Relaxed structures: Ca2LaZn2Ga2

One point defect at a time was put into Ca2LaZn2Ga2: Zn vacancy; Ga-on-Zn antisite. The perfect cell has 28 atoms. Its lattice was held, and the atoms relaxed.

Ca2LaZn2Ga2 (R-3m), relaxed in r2SCAN:
{"group": "R-3m", "cell": {"a": 4.427, "c": 32.319}, "sites": [["Ca", "6c", 0, 0, 0.1194], ["Ga", "6c", 0, 0, 0.2697], ["La", "3a", 0, 0, 0], ["Zn", "6c", 0, 0, 0.3961]]}

Ca2LaZn2Ga2 (R-3m), relaxed in PBEsol:
{"group": "R-3m", "cell": {"a": 4.416, "c": 31.102}, "sites": [["Ca", "6c", 0, 0, 0.1205], ["Ga", "6c", 0, 0, 0.2696], ["La", "3a", 0, 0, 0], ["Zn", "6c", 0, 0, 0.3957]]}

A neutral Zn vacancy in Ca2LaZn2Ga2 (R-3m), 28-atom cell, relaxed in r2SCAN:
{"group": "R3m", "cell": {"a": 8.855, "c": 32.319}, "sites": [["Ca", "3a", 0, 0, 0.3777], ["Ca", "3a", 0, 0, 0.6201], ["Ca", "9b", 0.0097, 0.5049, 0.619], ["Ca", "9b", 0.1747, 0.3493, 0.7155], ["Ga", "3a", 0, 0, 0.2348], ["Ga", "3a", 0, 0, 0.7719], ["Ga", "9b", 0.0002, 0.5001, 0.2286], ["Ga", "9b", 0.1716, 0.3431, 0.1033], ["La", "3a", 0, 0, 0.5015], ["La", "9b", 0.1702, 0.3404, 0.8328], ["Zn", "3a", 0, 0, 0.892], ["Zn", "9b", 0.0019, 0.5009, 0.8965], ["Zn", "9b", 0.1674, 0.3347, 0.4369]]}

A neutral Zn vacancy in Ca2LaZn2Ga2 (R-3m), 28-atom cell, relaxed in PBEsol:
{"group": "R3m", "cell": {"a": 8.831, "c": 31.102}, "sites": [["Ca", "3a", 0, 0, 0.1211], ["Ca", "3a", 0, 0, 0.8757], ["Ca", "9b", 0.0133, 0.5066, 0.12], ["Ca", "9b", 0.1741, 0.3481, 0.2147], ["Ga", "3a", 0, 0, 0.2741], ["Ga", "3a", 0, 0, 0.7372], ["Ga", "9b", 0.0002, 0.5001, 0.7277], ["Ga", "9b", 0.1708, 0.3417, 0.6026], ["La", "3a", 0, 0, 0.001], ["La", "9b", 0.1719, 0.3439, 0.3328], ["Zn", "3a", 0, 0, 0.3891], ["Zn", "9b", 0.002, 0.501, 0.3968], ["Zn", "9b", 0.1673, 0.3346, 0.9379]]}

A neutral Ga-on-Zn antisite in Ca2LaZn2Ga2 (R-3m), 28-atom cell, relaxed in r2SCAN:
{"group": "R3m", "cell": {"a": 8.855, "c": 32.319}, "sites": [["Ca", "3a", 0, 0, 0.3796], ["Ca", "3a", 0, 0, 0.6192], ["Ca", "9b", 0.0006, 0.5003, 0.3797], ["Ca", "9b", 0.167, 0.3341, 0.9526], ["Ga", "3a", 0, 0, 0.1071], ["Ga", "3a", 0, 0, 0.2305], ["Ga", "3a", 0, 0, 0.7691], ["Ga", "9b", 0.1667, 0.3334, 0.5634], ["Ga", "9b", 0.168, 0.336, 0.1015], ["La", "3a", 0, 0, 0.5004], ["La", "9b", 0.167, 0.3339, 0.8339], ["Zn", "3a", 0, 0, 0.8969], ["Zn", "9b", 0.1668, 0.3337, 0.2302], ["Zn", "9b", 0.1678, 0.3356, 0.4379]]}

A neutral Ga-on-Zn antisite in Ca2LaZn2Ga2 (R-3m), 28-atom cell, relaxed in PBEsol:
{"group": "R3m", "cell": {"a": 8.831, "c": 31.102}, "sites": [["Ca", "3a", 0, 0, 0.1207], ["Ca", "3a", 0, 0, 0.8788], ["Ca", "9b", 0.1672, 0.3343, 0.2116], ["Ca", "9b", 0.1687, 0.3374, 0.4538], ["Ga", "3a", 0, 0, 0.2678], ["Ga", "3a", 0, 0, 0.6085], ["Ga", "3a", 0, 0, 0.7287], ["Ga", "9b", 0.1668, 0.3336, 0.0644], ["Ga", "9b", 0.1681, 0.3361, 0.6017], ["La", "3a", 0, 0, 0.0004], ["La", "9b", 0.0016, 0.5008, 0.0005], ["Zn", "3a", 0, 0, 0.3979], ["Zn", "9b", 0.1671, 0.3341, 0.7295], ["Zn", "9b", 0.1678, 0.3356, 0.9376]]}
